Relaxed structures: Hf2ZrTiO8

In Hf2ZrTiO8, every Ti atom was replaced by Si, Ge or Nb. Each began in the structure of Hf2ZrTiO8, and the atoms and the lattice relaxed within its symmetry.

Hf2ZrTiO8 (Pmm2), unstable to distortion according to a learned potential, relaxed in PBE (VASP):
{"group": "Pmm2", "cell": {"a": 3.554, "b": 3.557, "c": 10.484}, "sites": [["Hf", "1a", 0, 0, 0.5033], ["Hf", "1d", 0.5, 0.5, 0.2509], ["O", "1b", 0, 0.5, 0.0946], ["O", "1b", 0, 0.5, 0.3469], ["O", "1b", 0, 0.5, 0.5971], ["O", "1b", 0, 0.5, 0.834], ["O", "1c", 0.5, 0, 0.1552], ["O", "1c", 0.5, 0, 0.4074], ["O", "1c", 0.5, 0, 0.6638], ["O", "1c", 0.5, 0, 0.9011], ["Ti", "1d", 0.5, 0.5, 0.7489], ["Zr", "1a", 0, 0, 0.9969]]}

Hf2ZrSiO8 (Pmm2), unstable to distortion according to a learned potential, relaxed in PBE (VASP):
{"group": "Pmm2", "cell": {"a": 3.476, "b": 3.507, "c": 10.708}, "sites": [["Hf", "1a", 0, 0, 0.503], ["Hf", "1d", 0.5, 0.5, 0.2504], ["O", "1b", 0, 0.5, 0.0931], ["O", "1b", 0, 0.5, 0.3454], ["O", "1b", 0, 0.5, 0.5935], ["O", "1b", 0, 0.5, 0.8214], ["O", "1c", 0.5, 0, 0.1577], ["O", "1c", 0.5, 0, 0.4096], ["O", "1c", 0.5, 0, 0.6752], ["O", "1c", 0.5, 0, 0.9055], ["Si", "1d", 0.5, 0.5, 0.747], ["Zr", "1a", 0, 0, 0.9981]]}

Hf2ZrGeO8 (Pmm2), unstable to distortion according to a learned potential, relaxed in PBE (VASP):
{"group": "Pmm2", "cell": {"a": 3.532, "b": 3.548, "c": 10.694}, "sites": [["Ge", "1d", 0.5, 0.5, 0.7479], ["Hf", "1a", 0, 0, 0.5004], ["Hf", "1d", 0.5, 0.5, 0.2506], ["O", "1b", 0, 0.5, 0.0943], ["O", "1b", 0, 0.5, 0.3441], ["O", "1b", 0, 0.5, 0.5906], ["O", "1b", 0, 0.5, 0.831], ["O", "1c", 0.5, 0, 0.1585], ["O", "1c", 0.5, 0, 0.408], ["O", "1c", 0.5, 0, 0.6663], ["O", "1c", 0.5, 0, 0.9081], ["Zr", "1a", 0, 0, 0.0001]]}

Hf2ZrNbO8 (Pmm2), relaxed in PBE (VASP):
{"group": "Pmm2", "cell": {"a": 3.592, "b": 3.592, "c": 10.403}, "sites": [["Hf", "1a", 0, 0, 0.4981], ["Hf", "1d", 0.5, 0.5, 0.7492], ["Nb", "1d", 0.5, 0.5, 0.2507], ["O", "1b", 0, 0.5, 0.1017], ["O", "1b", 0, 0.5, 0.3449], ["O", "1b", 0, 0.5, 0.5958], ["O", "1b", 0, 0.5, 0.8468], ["O", "1c", 0.5, 0, 0.157], ["O", "1c", 0.5, 0, 0.4002], ["O", "1c", 0.5, 0, 0.6513], ["O", "1c", 0.5, 0, 0.9023], ["Zr", "1a", 0, 0, 0.0019]]}

Hf2ZrSiO8 (Pmm2), held on the lattice of Hf2ZrTiO8, relaxed in PBE (VASP):
{"group": "Pmm2", "cell": {"a": 3.554, "b": 3.557, "c": 10.484}, "sites": [["Hf", "1a", 0, 0, 0.5027], ["Hf", "1d", 0.5, 0.5, 0.2507], ["O", "1b", 0, 0.5, 0.0929], ["O", "1b", 0, 0.5, 0.3452], ["O", "1b", 0, 0.5, 0.5937], ["O", "1b", 0, 0.5, 0.8252], ["O", "1c", 0.5, 0, 0.157], ["O", "1c", 0.5, 0, 0.4094], ["O", "1c", 0.5, 0, 0.6726], ["O", "1c", 0.5, 0, 0.9048], ["Si", "1d", 0.5, 0.5, 0.7484], ["Zr", "1a", 0, 0, 0.9973]]}
